Relaxed structures: Ga5Al2As4Sb3

In Ga5Al2As4Sb3, every Sb atom was replaced by P or Bi. Each began in the structure of Ga5Al2As4Sb3, and the atoms and the lattice relaxed within its symmetry.

Ga5Al2As4Sb3 (R3m), relaxed in PBEsol (VASP):
{"group": "R3m", "cell": {"a": 4.153, "c": 71.234}, "sites": [["Al", "3a", 0, 0, 0.2824], ["Al", "3a", 0, 0, 0.8588], ["As", "3a", 0, 0, 0.4638], ["As", "3a", 0, 0, 0.6053], ["As", "3a", 0, 0, 0.752], ["As", "3a", 0, 0, 0.8934], ["Ga", "3a", 0, 0, 0.0004], ["Ga", "3a", 0, 0, 0.141], ["Ga", "3a", 0, 0, 0.4293], ["Ga", "3a", 0, 0, 0.5706], ["Ga", "3a", 0, 0, 0.7177], ["Sb", "3a", 0, 0, 0.0372], ["Sb", "3a", 0, 0, 0.1781], ["Sb", "3a", 0, 0, 0.32]]}

Ga5Al2As4P3 (R3m), relaxed in PBEsol (VASP):
{"group": "R3m", "cell": {"a": 3.941, "c": 67.55}, "sites": [["Al", "3a", 0, 0, 0.1438], ["Al", "3a", 0, 0, 0.7127], ["As", "3a", 0, 0, 0.1074], ["As", "3a", 0, 0, 0.251], ["As", "3a", 0, 0, 0.3919], ["As", "3a", 0, 0, 0.5357], ["Ga", "3a", 0, 0, 0.2873], ["Ga", "3a", 0, 0, 0.4281], ["Ga", "3a", 0, 0, 0.5719], ["Ga", "3a", 0, 0, 0.8564], ["Ga", "3a", 0, 0, 0.9999], ["P", "3a", 0, 0, 0.6776], ["P", "3a", 0, 0, 0.8214], ["P", "3a", 0, 0, 0.9649]]}

Ga5Al2As4Bi3 (R3m), relaxed in PBEsol (VASP):
{"group": "R3m", "cell": {"a": 4.207, "c": 72.444}, "sites": [["Al", "3a", 0, 0, 0.281], ["Al", "3a", 0, 0, 0.8596], ["As", "3a", 0, 0, 0.4637], ["As", "3a", 0, 0, 0.6045], ["As", "3a", 0, 0, 0.7529], ["As", "3a", 0, 0, 0.8936], ["Bi", "3a", 0, 0, 0.0377], ["Bi", "3a", 0, 0, 0.178], ["Bi", "3a", 0, 0, 0.319], ["Ga", "3a", 0, 0, 0.0004], ["Ga", "3a", 0, 0, 0.1403], ["Ga", "3a", 0, 0, 0.4296], ["Ga", "3a", 0, 0, 0.5703], ["Ga", "3a", 0, 0, 0.7192]]}

Ga5Al2As4Bi3 (R3m), held on the lattice of Ga5Al2As4Sb3, relaxed in r2SCAN (VASP):
{"group": "R3m", "cell": {"a": 4.159, "c": 71.368}, "sites": [["Al", "3a", 0, 0, 0.1406], ["Al", "3a", 0, 0, 0.7191], ["As", "3a", 0, 0, 0.1066], ["As", "3a", 0, 0, 0.247], ["As", "3a", 0, 0, 0.3955], ["As", "3a", 0, 0, 0.5361], ["Bi", "3a", 0, 0, 0.6811], ["Bi", "3a", 0, 0, 0.8219], ["Bi", "3a", 0, 0, 0.9623], ["Ga", "3a", 0, 0, 0.2808], ["Ga", "3a", 0, 0, 0.4298], ["Ga", "3a", 0, 0, 0.5702], ["Ga", "3a", 0, 0, 0.8595], ["Ga", "3a", 0, 0, 0.9996]]}

Ga5Al2As4Bi3 (R3m), held on the lattice of Ga5Al2As4Sb3, relaxed in PBEsol (VASP):
{"group": "R3m", "cell": {"a": 4.153, "c": 71.234}, "sites": [["Al", "3a", 0, 0, 0.2809], ["Al", "3a", 0, 0, 0.8596], ["As", "3a", 0, 0, 0.4638], ["As", "3a", 0, 0, 0.6046], ["As", "3a", 0, 0, 0.7531], ["As", "3a", 0, 0, 0.8937], ["Bi", "3a", 0, 0, 0.0377], ["Bi", "3a", 0, 0, 0.1779], ["Bi", "3a", 0, 0, 0.3189], ["Ga", "3a", 0, 0, 0.0004], ["Ga", "3a", 0, 0, 0.1402], ["Ga", "3a", 0, 0, 0.4296], ["Ga", "3a", 0, 0, 0.5702], ["Ga", "3a", 0, 0, 0.7193]]}
